Relaxed structures: CsZnI3

In CsZnI3, a fraction x of the Cs atoms was replaced by Rb. Every composition used one cell of 10 atoms with 2 of these sites, and the atoms and the lattice relaxed.

CsZnI3 (Cmc21), relaxed in HSE06 (our DFT code):
{"group": "Cmc2_1", "cell": {"a": 8.494, "b": 16.528, "c": 7.034}, "sites": [["Cs", "4a", 0, 0.1524, 0.4985], ["I", "4a", 0, 0.4225, 0.9895], ["I", "8b", 0.2417, 0.1477, 0.0087], ["Zn", "4a", 0, 0.4247, 0.6048]]}

CsZnI3 (Cmc21), relaxed in PBEsol+D3(BJ) (VASP) (doubtful: it relaxed to a cell whose proportions differ from the given one's by over 8%):
{"group": "Cmc2_1", "cell": {"a": 8.179, "b": 13.877, "c": 6.681}, "sites": [["Cs", "4a", 0, 0.1235, 0.991], ["I", "4a", 0, 0.3937, 0.5078], ["I", "8b", 0.2296, 0.1442, 0.4955], ["Zn", "4a", 0, 0.427, 0.1202]]}

CsRbZn2I6 (Cm), relaxed in PBEsol (our DFT code) (doubtful: it relaxed to a cell whose proportions differ from the given one's by over 8%):
{"group": "Cm", "cell": {"a": 14.95, "b": 8.267, "c": 6.807, "beta": 90.25}, "sites": [["Cs", "2a", 0.1358, 0, 0.496], ["I", "2a", 0.0941, 0.5, 0.5021], ["I", "2a", 0.4083, 0, 0.0011], ["I", "4b", 0.1505, 0.2356, 0.0028], ["I", "4b", 0.3544, 0.2676, 0.5024], ["Rb", "2a", 0.3502, 0.5, 0.9843], ["Zn", "2a", 0.0757, 0.5, 0.1137], ["Zn", "2a", 0.4262, 0, 0.6126]]}

CsRbZn2I6 (Cm), relaxed in r2SCAN (our DFT code):
{"group": "Cm", "cell": {"a": 15.282, "b": 8.426, "c": 6.944, "beta": 90.25}, "sites": [["Cs", "2a", 0.1347, 0, 0.4985], ["I", "2a", 0.0913, 0.5, 0.4972], ["I", "2a", 0.4113, 0, 0.9964], ["I", "4b", 0.1498, 0.239, 0.0049], ["I", "4b", 0.3556, 0.2645, 0.5047], ["Rb", "2a", 0.3499, 0.5, 0.9861], ["Zn", "2a", 0.0758, 0.5, 0.112], ["Zn", "2a", 0.4263, 0, 0.6108]]}

CsRbZn2I6 (Cm), relaxed in LDA (CP2K) (doubtful: it relaxed to a cell whose proportions differ from the given one's by over 8%):
{"group": "Cm", "cell": {"a": 14.282, "b": 8.171, "c": 6.698, "beta": 90.35}, "sites": [["Cs", "2a", 0.1266, 0, 0.4927], ["I", "2a", 0.1022, 0.5, 0.5075], ["I", "2a", 0.4004, 0, 0.0055], ["I", "4b", 0.1497, 0.2326, 0.9994], ["I", "4b", 0.3556, 0.2709, 0.4985], ["Rb", "2a", 0.3578, 0.5, 0.9832], ["Zn", "2a", 0.0746, 0.5, 0.1186], ["Zn", "2a", 0.4276, 0, 0.6167]]}

RbZnI3 (Cmc21), relaxed in PBEsol (our DFT code):
{"group": "Cmc2_1", "cell": {"a": 8.223, "b": 15.159, "c": 6.741}, "sites": [["I", "4a", 0, 0.41, 0.0036], ["I", "8b", 0.2335, 0.1504, 0.0033], ["Rb", "4a", 0, 0.1515, 0.4889], ["Zn", "4a", 0, 0.4242, 0.6109]]}

RbZnI3 (Cmc21), relaxed in r2SCAN (our DFT code):
{"group": "Cmc2_1", "cell": {"a": 8.371, "b": 15.464, "c": 6.869}, "sites": [["I", "4a", 0, 0.4125, 0.999], ["I", "8b", 0.2366, 0.1494, 0.0053], ["Rb", "4a", 0, 0.1514, 0.4907], ["Zn", "4a", 0, 0.4242, 0.6097]]}

RbZnI3 (Cmc21), relaxed in LDA (CP2K) (doubtful: it relaxed to a cell whose proportions differ from the given one's by over 8%):
{"group": "Cmc2_1", "cell": {"a": 8.137, "b": 14.395, "c": 6.632}, "sites": [["I", "4a", 0, 0.401, 0.0083], ["I", "8b", 0.2301, 0.1491, 0.9993], ["Rb", "4a", 0, 0.1424, 0.4879], ["Zn", "4a", 0, 0.4256, 0.6152]]}
